Crystal record: Zr3NbSi4 (Pm)

Zr3NbSi4 was built from Zr3TiSi4 (Pm) by replacing Ti by Nb.

We optimised the atoms and lattice with plane-wave r2SCAN, keeping the symmetry. For comparison we relaxed it with PBEsol and the machine-learned potential MACE-MPA-0.

Computing times, on virtual CPUs of a shared AMD EPYC server
Method | k-points | One run
r2SCAN | 7×10×6 | 2.4 min on 1 CPU
PBEsol | 7×10×6 | 90 s on 1 CPU
r2SCAN+SOC | 7×10×6 | 3 min on 2 CPUs
HSE06 | 6×8×5 | 94 s on 4 CPUs
MACE-MPA-0 | n/a | under 1 s on 1 CPU
PBEsol+DMFT (w2dynamics) | 10×6×6 | not given
One run is the wall time to compute the 8-atom cell from scratch, at fixed geometry with those k-points, plus any analysis of its bands, orbitals and charges, which differs between methods. DMFT's k-points and times are for primitive cells, which can have fewer atoms, and one run covers its bands and all the iterations of its loop.

The resistivity is only the part that phonons cause in a perfect, ordered crystal, by the Boltzmann equation with harmonic phonons and no thermal expansion. In tests, half of 74 compounds measured 1.1 to 2 times r2SCAN's value, or 1.2 to 2.1 times PBEsol's, in part from their defects. A quarter measured more, carbides often several times as much, and a few about a third less than was computed. The mean over directions is the inverse of the mean conductivity, and is near a polycrystal's value.

data_Zr3NbSi4
_symmetry_space_group_name_H-M 'Pm'
_symmetry_Int_Tables_number 6
_cell_length_a 5.249
_cell_length_b 3.772
_cell_length_c 6.882
_cell_angle_alpha 90
_cell_angle_beta 90.66
_cell_angle_gamma 90
loop_
_atom_site_label
_atom_site_fract_x
_atom_site_fract_y
_atom_site_fract_z
Si1 0.4855 0 0.8609
Si2 0.2628 0 0.3754
Si3 0.9922 0.5 0.2863
Si4 0.7617 0.5 0.7794
Nb1 0.2489 0.5 0.6487
Zr1 0.9993 0 0.9994
Zr2 0.7526 0 0.5022
Zr3 0.5002 0.5 0.1493

At 0 K, r2SCAN finds no imaginary vibration in a supercell of 128 atoms.

Property | r2SCAN | PBEsol | MACE-MPA-0
Formation energy (eV/atom) | −0.881 | −0.922 | −0.850
Volume per atom (Å³) | 17.03 | 16.70 | 17.05
Resistivity from phonons at 300 K (mean over directions), in μΩ cm | 33.3 | 30.9 | n/a
Bulk modulus (GPa) | n/a | 162 | 159

It has no band gap in r2SCAN, and the states at the Fermi level are mainly Zr d and Nb d. It has none in HSE06 either. Dynamical mean-field theory (PBEsol+DMFT in w2dynamics; U = 3 eV and J = 0.48 eV on Nb d) describes the paramagnet at 600 K. Such results depend on U and J. The paramagnet is a Fermi liquid. It has a mass enhancement of 1.0 and no large unscreened d moment.